SnZn3Te4 (P4/mmm)

This crystal was built from SnZn3S4 (P4/mmm; itself made from Pb3SnTe4 by substitution) by replacing S by Te.

PBE: plane-wave DFT (VASP), gave the structure
PET-OMat-S: machine-learned potential, relaxed for itself
LAK: meta-GGA DFT (VASP), at the PBE geometry

Computing times, on virtual CPUs of a shared server
Method | k-points | One run
PBE (VASP) | 8×8×3 | 2.5 min on 1 CPU
LAK (VASP) | 8×8×3 | 11 min on 2 CPUs
PET-OMat-S | n/a | under 1 s on 1 CPU
One run is the wall time to compute the 8-atom cell from scratch, at fixed geometry with those k-points, plus any analysis of its bands, orbitals and charges, which differs between methods.

A machine-learned potential finds that this structure, once disturbed, distorts and gains at least 104 meV per atom. The density of states is a broadened average over interpolated bands, and can be 20% or more from the value at the Fermi level itself.

The crystal is tetragonal (P4/mmm). Its primitive cell in fractional coordinates:
a, b, c = 4.24, 4.24, 11.705 Å; α, β, γ = 90°, 90°, 90°
Te 0 0 0.2607
Te 0.5 0.5 0
Te 0 0 0.7393
Te 0.5 0.5 0.5
Zn 0.5 0.5 0.7419
Zn 0 0 0.5
Zn 0.5 0.5 0.2581
Sn 0 0 0

Method | Formation energy (eV/atom) | Volume per atom (Å³) | Density of states at E_F (states/eV per atom)
PBE | −0.169 | 26.31 | 0.33
PET-OMat-S | −0.178 | 26.42 | n/a
LAK | n/a | n/a | 0.26

It has no band gap in PBE. With 11×11×4 k-points in place of 8×8×3, PBE gives a density of states at E_F of 0.30 states/eV per atom.

At 0 K, PET-OMat-S finds it unstable, with imaginary vibration at the zone centre (down to 63i cm⁻¹).